KAgCu2Br4 (I222)

This crystal was derived from KLiCu2Br4 (I222) by replacing Li by Ag.

How was it computed?
Our DFT code relaxed the cell in r2SCAN, with our DFT code's soft PAW datasets, plane waves to 500 eV, Gaussian smearing of 0.02 eV. That geometry also served for G0W0@r2SCAN (VASP). A copy was also relaxed with PBEsol (Quantum ESPRESSO).

Computing times, on virtual CPUs of a shared AMD EPYC server
Method | k-points | One run
r2SCAN (our DFT code) | 5×5×5 | 94 s on 1 CPU
PBEsol (Quantum ESPRESSO) | 5×5×5 | not given
SCAN (VASP) | 5×5×5 | not given
HSEsol (VASP) | 3×3×3 | not given
HSE06 (VASP) | 3×3×3 | not given
G0W0@r2SCAN (VASP) | 2×2×2 | not given
evGW0@r2SCAN (VASP) | 2×2×2 | not given
One run is the wall time to compute the 8-atom cell from scratch, at fixed geometry with those k-points, plus any analysis of its bands, orbitals and charges, which differs between methods. Semilocal runs correct the energies, forces and stresses of HSEsol (VASP) and HSE06 (VASP) for a coarse k-mesh, and a single run's time leaves them out.

The G0W0@r2SCAN gap is rough, as its basis and k-mesh aren't fully converged. The formation energy's elemental references include the Br2 molecule.

Where are the atoms?
The crystal is orthorhombic (I222). Its primitive cell in fractional coordinates:
a, b, c = 6.7, 6.7, 6.7 Å; α, β, γ = 116.74°, 107.28°, 104.65°
Ag 0.5 0.5 0
K 0 0 0
Cu 0.6556 0.1556 0.5
Cu 0.3444 0.8444 0.5
Br 0.4977 0.5681 0.4324
Br 0.1357 0.0653 0.5676
Br 0.5023 0.9347 0.0704
Br 0.8643 0.4319 0.9296

What is known of its stability?
At 0 K, r2SCAN finds no imaginary vibration at the zone centre.

What does the calculation predict?
Method | Band gap (eV) | Formation energy (eV/atom) | Volume per atom (Å³) | Mean static permittivity
r2SCAN | 2.00 | −0.860 | 28.57 | 7.0
G0W0@r2SCAN | 3.18 | n/a | n/a | n/a
PBEsol | 1.62 | −0.713 | 27.05 | 8.2

In r2SCAN the gap is indirect; the valence edge is mainly Cu d and Br p. The self-consistent evGW0@r2SCAN in the program VASP gives a band gap of 3.44 eV. The machine-learned potential PET-OMat-S disagrees on the volume per atom, giving 30.58 Å³. r2SCAN+D4 in our DFT code has no result, as its dispersion term jumps near this geometry.